Relaxed structures: NpCo2

In NpCo2, one Co atom in 16 was replaced by Ni or Au. All runs used one cell of 24 atoms, in which the atoms and the lattice relaxed.

Ni substituting for Co in NpCo2 (Fd-3m), 1 in 16, spin-polarized, relaxed in PBEsol:
{"group": "R-3m", "cell": {"a": 9.659, "c": 11.726}, "sites": [["Co", "9d", 0, 0.5, 0.5], ["Co", "18f", 0, 0.2496, 0], ["Co", "18h", 0.0837, 0.1675, 0.6657], ["Ni", "3b", 0, 0, 0.5], ["Np", "6c", 0, 0, 0.1247], ["Np", "18h", 0.004, 0.502, 0.8756]]}

Au substituting for Co in NpCo2 (Fd-3m), 1 in 16, spin-polarized, relaxed in PBEsol (doubtful):
{"group": "R-3m", "cell": {"a": 9.743, "c": 11.923}, "sites": [["Au", "3b", 0, 0, 0.5], ["Co", "9d", 0, 0.5, 0.5], ["Co", "18f", 0, 0.2507, 0], ["Co", "18h", 0.0849, 0.1698, 0.6713], ["Np", "6c", 0, 0, 0.1177], ["Np", "18h", 0.0209, 0.5104, 0.8737]]}
